Crystal record: Zr3Ni (Cmcm)

The starting structure is a calculated one from the Alexandria database (agm002168891).

The geometry is from r2SCAN (our DFT code, 500 eV cutoff) under symmetry constraints. Single-point runs followed with the hybrid HSE06 (our DFT code). Values from PBEsol (our DFT code) and the machine-learned potential SevenNet-0 follow a separate relaxation.

Computing times, on virtual CPUs of a shared AMD EPYC server
Method | k-points | One run
r2SCAN (our DFT code) | 13×13×5 | 1.9 min on 1 CPU
r2SCAN (VASP) | 13×13×5 | not given
PBEsol (our DFT code) | 13×13×5 | 97 s on 1 CPU
r2SCAN (our DFT code, second run) | 13×13×5 | 75 s on 1 CPU
HSE06 (our DFT code) | 12×12×5 | 59 s on 16 CPUs
HSEsol (our DFT code) | 12×12×5 | 66 s on 16 CPUs
SevenNet-0 | n/a | under 1 s on 1 CPU
One run is the wall time to compute the 8-atom cell from scratch, at fixed geometry with those k-points, plus any analysis of its bands, orbitals and charges, which differs between methods.

The properties listed below are for a state with no moment on Ni. HSE06 tends to make a metal's bands too wide and its moments too large, so a GGA is often nearer to measurement. The density of states is a broadened average over interpolated bands, and can be 20% or more from the value at the Fermi level itself.

The crystal is orthorhombic (Cmcm). Its primitive cell in POSCAR format:
Zr3Ni
1.0
1.6184 -5.3625 0
1.6184 5.3625 0
0 0 9.1778
Ni Zr
2 6
Direct
0.2238 0.7762 0.25
0.7762 0.2238 0.75
0.9184 0.0816 0.25
0.0816 0.9184 0.75
0.6334 0.3666 0.0522
0.3666 0.6334 0.9478
0.3666 0.6334 0.5522
0.6334 0.3666 0.4478

At 0 K, PBEsol finds no imaginary vibration at the zone centre.

Formation energy (eV/atom): r2SCAN gives −0.235, PBEsol gives −0.254, SevenNet-0 gives −0.216
Volume per atom (Å³): r2SCAN gives 19.91, PBEsol gives 19.17, SevenNet-0 gives 20.05
Bulk modulus (GPa): PBEsol gives 113, SevenNet-0 gives 111
Density of states at E_F (states/eV per atom): r2SCAN gives 1.06, HSE06 gives 0.82, PBEsol gives 1.07
Shear modulus (GPa): PBEsol gives 36, SevenNet-0 gives 15
Debye temperature from elasticity (K): PBEsol gives 278, SevenNet-0 gives 184
Highest phonon at Γ (cm⁻¹): PBEsol gives 219, SevenNet-0 gives 175

It has no band gap in r2SCAN, and the states at the Fermi level are mainly Zr d. It has none in HSE06 or HSEsol either.